Li2Cu2SnS4 (I-42m)

Li2Cu2SnS4 was built from Cu4TiS4 (I-42m) by making a 1 + 1 superlattice of Cu and Li (110) planes (on the ordered crystal's own axes), then replacing Ti by Sn.

PBE: plane-wave DFT (VASP), gave the structure
PET-OMat-S: machine-learned potential, relaxed for itself
PBEsol: plane-wave DFT (GPAW), at the PBE geometry

Computing times, on virtual CPUs of a shared server
Method | k-points | One run
PBE (VASP) | 6×6×6 | not given
PBEsol (GPAW) | 6×6×6 | 4.2 min on 2 CPUs
PET-OMat-S | n/a | under 1 s on 1 CPU
One run is the wall time to compute the 9-atom cell from scratch, at fixed geometry with those k-points, plus any analysis of its bands, orbitals and charges, which differs between methods.

The formation energy's elemental references include the S8 molecule.

data_Li2Cu2SnS4
_symmetry_space_group_name_H-M 'I-42m'
_symmetry_Int_Tables_number 121
_cell_length_a 5.884
_cell_length_b 5.884
_cell_length_c 10.489
_cell_angle_alpha 90
_cell_angle_beta 90
_cell_angle_gamma 90
loop_
_atom_site_label
_atom_site_fract_x
_atom_site_fract_y
_atom_site_fract_z
S1 0.2396 0.2396 0.1381
Sn1 0 0 0
Li1 0 0.5 0
Cu1 0 0 0.2661

At 0 K, PET-OMat-S finds no imaginary vibration in a supercell of 72 atoms.

Property | PBE | PET-OMat-S | PBEsol
Band gap (eV) | 0.39 | n/a | 0.30
Formation energy (eV/atom) | −0.499 | −0.501 | n/a
Volume per atom (Å³) | 20.17 | 20.01 | n/a
Bulk modulus (GPa) | n/a | 44 | n/a
Harmonic-mean electron mass (m_e) | 0.131 | n/a | 0.106
Harmonic-mean hole mass (m_e) | 0.30 | n/a | 0.23

In PBE the gap is direct; the valence edge is mainly Cu d and S p.